Relaxed structures: NbRhCoAg

Biaxial strain was applied to NbRhCoAg in the (001) plane. Positive strain is tensile. Indices refer to the conventional cell of the ordered crystal (Pmmm). On the tetragonal axes of the simpler crystal in which Co and Rh aren't told apart, (001) is of the type {100}. The atoms and the rest of the lattice relaxed, so that the only stress is the imposed one.

NbRhCoAg (Pmmm), unstable to distortion according to a learned potential, relaxed in r2SCAN (VASP):
{"group": "Pmmm", "cell": {"a": 3.535, "b": 4.019, "c": 4.049}, "sites": [["Ag", "1g", 0, 0.5, 0.5], ["Co", "1d", 0.5, 0, 0.5], ["Nb", "1a", 0, 0, 0], ["Rh", "1f", 0.5, 0.5, 0]]}

NbRhCoAg (Pmmm), unstable to distortion according to a learned potential, relaxed in PBEsol (VASP):
{"group": "Pmmm", "cell": {"a": 3.536, "b": 3.98, "c": 4.002}, "sites": [["Ag", "1g", 0, 0.5, 0.5], ["Co", "1d", 0.5, 0, 0.5], ["Nb", "1a", 0, 0, 0], ["Rh", "1f", 0.5, 0.5, 0]]}

NbRhCoAg (Pmmm), +1% biaxial strain in the (001) plane, relaxed in r2SCAN (VASP):
{"group": "Pmmm", "cell": {"a": 3.571, "b": 4.008, "c": 4.059}, "sites": [["Ag", "1g", 0, 0.5, 0.5], ["Co", "1f", 0.5, 0.5, 0], ["Nb", "1a", 0, 0, 0], ["Rh", "1d", 0.5, 0, 0.5]]}

NbRhCoAg (Pmmm), +1% biaxial strain in the (001) plane, relaxed in PBEsol (VASP):
{"group": "Pmmm", "cell": {"a": 3.572, "b": 3.961, "c": 4.02}, "sites": [["Ag", "1g", 0, 0.5, 0.5], ["Co", "1f", 0.5, 0.5, 0], ["Nb", "1a", 0, 0, 0], ["Rh", "1d", 0.5, 0, 0.5]]}

NbRhCoAg (Pmmm), +2% biaxial strain in the (001) plane, relaxed in r2SCAN (VASP):
{"group": "Pmmm", "cell": {"a": 3.606, "b": 3.966, "c": 4.099}, "sites": [["Ag", "1g", 0, 0.5, 0.5], ["Co", "1f", 0.5, 0.5, 0], ["Nb", "1a", 0, 0, 0], ["Rh", "1d", 0.5, 0, 0.5]]}

NbRhCoAg (Pmmm), +2% biaxial strain in the (001) plane, relaxed in PBEsol (VASP):
{"group": "Pmmm", "cell": {"a": 3.607, "b": 3.92, "c": 4.06}, "sites": [["Ag", "1g", 0, 0.5, 0.5], ["Co", "1f", 0.5, 0.5, 0], ["Nb", "1a", 0, 0, 0], ["Rh", "1d", 0.5, 0, 0.5]]}

NbRhCoAg (Pmmm), +3% biaxial strain in the (001) plane, relaxed in r2SCAN (VASP):
{"group": "Pmmm", "cell": {"a": 3.641, "b": 3.924, "c": 4.14}, "sites": [["Ag", "1g", 0, 0.5, 0.5], ["Co", "1f", 0.5, 0.5, 0], ["Nb", "1a", 0, 0, 0], ["Rh", "1d", 0.5, 0, 0.5]]}

NbRhCoAg (Pmmm), +3% biaxial strain in the (001) plane, relaxed in PBEsol (VASP):
{"group": "Pmmm", "cell": {"a": 3.642, "b": 3.879, "c": 4.1}, "sites": [["Ag", "1g", 0, 0.5, 0.5], ["Co", "1f", 0.5, 0.5, 0], ["Nb", "1a", 0, 0, 0], ["Rh", "1d", 0.5, 0, 0.5]]}

NbRhCoAg (Pmmm), +3% biaxial strain in the (001) plane, other dimensions held, relaxed in r2SCAN (VASP):
{"group": "Pmmm", "cell": {"a": 3.641, "b": 4.049, "c": 4.14}, "sites": [["Ag", "1g", 0, 0.5, 0.5], ["Co", "1f", 0.5, 0.5, 0], ["Nb", "1a", 0, 0, 0], ["Rh", "1d", 0.5, 0, 0.5]]}

NbRhCoAg (Pmmm), +3% biaxial strain in the (001) plane, other dimensions held, relaxed in PBEsol (VASP):
{"group": "Pmmm", "cell": {"a": 3.642, "b": 4.002, "c": 4.1}, "sites": [["Ag", "1g", 0, 0.5, 0.5], ["Co", "1f", 0.5, 0.5, 0], ["Nb", "1a", 0, 0, 0], ["Rh", "1d", 0.5, 0, 0.5]]}
